Relaxed structures: Sc4Co15NiAl4

A second Ni atom was put on Co sites at different distances from the first, in Ni-doped ScCo4Al. All runs used one cell of 24 atoms, in which the atoms and the lattice relaxed.

Sc4Co15NiAl4 (R3m), spin-polarized, relaxed in r2SCAN:
{"group": "R3m", "cell": {"a": 9.5, "c": 11.898}, "sites": [["Al", "3a", 0, 0, 0.2502], ["Al", "9b", 0.167, 0.3341, 0.5805], ["Co", "9b", 0.0827, 0.1655, 0.7943], ["Co", "9b", 0.1667, 0.3334, 0.9588], ["Co", "9b", 0.1667, 0.0834, 0.4568], ["Co", "18c", 0.082, 0.4151, 0.7922], ["Ni", "3a", 0, 0, 0.6234], ["Sc", "3a", 0, 0, 0.0028], ["Sc", "9b", 0.169, 0.338, 0.333]]}

Sc4Co15NiAl4 (R3m), spin-polarized, relaxed in PBEsol:
{"group": "R3m", "cell": {"a": 9.381, "c": 11.578}, "sites": [["Al", "3a", 0, 0, 0.25], ["Al", "9b", 0.1673, 0.3347, 0.5822], ["Co", "9b", 0.0835, 0.1669, 0.7937], ["Co", "9b", 0.1653, 0.0827, 0.4573], ["Co", "9b", 0.1667, 0.3334, 0.9577], ["Co", "18c", 0.0833, 0.4157, 0.792], ["Ni", "3a", 0, 0, 0.6243], ["Sc", "3a", 0, 0, 0.0013], ["Sc", "9b", 0.1674, 0.3347, 0.3332]]}

Sc2Co7NiAl2 (Cmm2), close pair, spin-polarized, relaxed in r2SCAN:
{"group": "Cmm2", "cell": {"a": 9.426, "b": 9.678, "c": 6.784}, "sites": [["Al", "4d", 0.2485, 0, 0.7455], ["Al", "4e", 0, 0.253, 0.2466], ["Co", "4d", 0.1249, 0.5, 0.3704], ["Co", "4d", 0.1255, 0, 0.3796], ["Co", "4e", 0, 0.1248, 0.6289], ["Co", "8f", 0.1247, 0.2472, 0.8771], ["Co", "8f", 0.2479, 0.3748, 0.1259], ["Ni", "4e", 0, 0.3758, 0.6209], ["Sc", "2a", 0, 0, 0.007], ["Sc", "2b", 0, 0.5, 0.9891], ["Sc", "4c", 0.25, 0.25, 0.504]]}

Sc2Co7NiAl2 (Cmm2), close pair, spin-polarized, relaxed in PBEsol:
{"group": "Cmm2", "cell": {"a": 9.36, "b": 9.429, "c": 6.668}, "sites": [["Al", "4d", 0.248, 0.5, 0.7495], ["Al", "4e", 0, 0.2494, 0.2477], ["Co", "4d", 0.1232, 0, 0.3718], ["Co", "4d", 0.1246, 0.5, 0.3766], ["Co", "4e", 0, 0.3768, 0.6268], ["Co", "8f", 0.1255, 0.2516, 0.8771], ["Co", "8f", 0.2495, 0.1259, 0.1249], ["Ni", "4e", 0, 0.1247, 0.6228], ["Sc", "2a", 0, 0, 0.9965], ["Sc", "2b", 0, 0.5, 0.0024], ["Sc", "4c", 0.25, 0.25, 0.5013]]}

Sc2Co7NiAl2 (P21), middle pair, spin-polarized, relaxed in r2SCAN:
{"group": "P2_1", "cell": {"a": 6.732, "b": 6.69, "c": 6.879, "beta": 91.45}, "sites": [["Al", "2a", 0.2479, 0.7454, 0.0004], ["Al", "2a", 0.253, 0.2471, 0.4947], ["Co", "2a", 0.1218, 0.3801, 0.8812], ["Co", "2a", 0.1245, 0.1279, 0.1254], ["Co", "2a", 0.1247, 0.8752, 0.3738], ["Co", "2a", 0.1269, 0.6247, 0.6264], ["Co", "2a", 0.3675, 0.3761, 0.13], ["Co", "2a", 0.3738, 0.625, 0.3752], ["Co", "2a", 0.3783, 0.8727, 0.6231], ["Ni", "2a", 0.3796, 0.1234, 0.8756], ["Sc", "2a", 0.0081, 0.0053, 0.7485], ["Sc", "2a", 0.4981, 0.4973, 0.7579]]}

Sc2Co7NiAl2 (P21), middle pair, spin-polarized, relaxed in PBEsol:
{"group": "P2_1", "cell": {"a": 6.647, "b": 6.656, "c": 6.65, "beta": 90.6}, "sites": [["Al", "2a", 0.2481, 0.7469, 0.0002], ["Al", "2a", 0.2505, 0.2493, 0.4976], ["Co", "2a", 0.1228, 0.3779, 0.8773], ["Co", "2a", 0.1232, 0.1267, 0.1269], ["Co", "2a", 0.1245, 0.8758, 0.3739], ["Co", "2a", 0.1248, 0.6244, 0.6264], ["Co", "2a", 0.3719, 0.3761, 0.1297], ["Co", "2a", 0.3747, 0.6228, 0.3756], ["Co", "2a", 0.378, 0.8743, 0.6246], ["Ni", "2a", 0.3766, 0.1249, 0.8745], ["Sc", "2a", 0.0029, 0.0018, 0.7494], ["Sc", "2a", 0.4999, 0.499, 0.7524]]}

Sc2Co7NiAl2 (Pm), far pair, spin-polarized, relaxed in r2SCAN:
{"group": "Pm", "cell": {"a": 4.886, "b": 4.751, "c": 6.673, "beta": 91.56}, "sites": [["Al", "1a", 0.498, 0, 0.7528], ["Al", "1b", 0.9887, 0.5, 0.2555], ["Co", "1a", 0.7501, 0, 0.374], ["Co", "1b", 0.2517, 0.5, 0.8749], ["Co", "1b", 0.7511, 0.5, 0.8734], ["Co", "2c", 0.5078, 0.2486, 0.1219], ["Co", "2c", 0.9967, 0.2503, 0.6254], ["Ni", "1a", 0.2489, 0, 0.3772], ["Sc", "1a", 0.0091, 0, 0.0023], ["Sc", "1b", 0.4934, 0.5, 0.4955]]}

Sc2Co7NiAl2 (Pm), far pair, spin-polarized, relaxed in PBEsol:
{"group": "Pm", "cell": {"a": 4.726, "b": 4.679, "c": 6.657, "beta": 90.88}, "sites": [["Al", "1a", 0.499, 0, 0.7527], ["Al", "1b", 0.9934, 0.5, 0.2511], ["Co", "1a", 0.7524, 0, 0.3748], ["Co", "1b", 0.2521, 0.5, 0.8752], ["Co", "1b", 0.749, 0.5, 0.8755], ["Co", "2c", 0.5043, 0.251, 0.1228], ["Co", "2c", 0.9973, 0.2483, 0.625], ["Ni", "1a", 0.249, 0, 0.3756], ["Sc", "1a", 0.0036, 0, 0.0004], ["Sc", "1b", 0.4982, 0.5, 0.4989]]}

ScCo4Al (F-43m), spin-polarized, relaxed in r2SCAN:
{"group": "F-43m", "cell": {"a": 6.769}, "sites": [["Al", "4d", 0.25, 0.25, 0.75], ["Co", "16e", 0.125, 0.125, 0.375], ["Sc", "4a", 0, 0, 0]]}
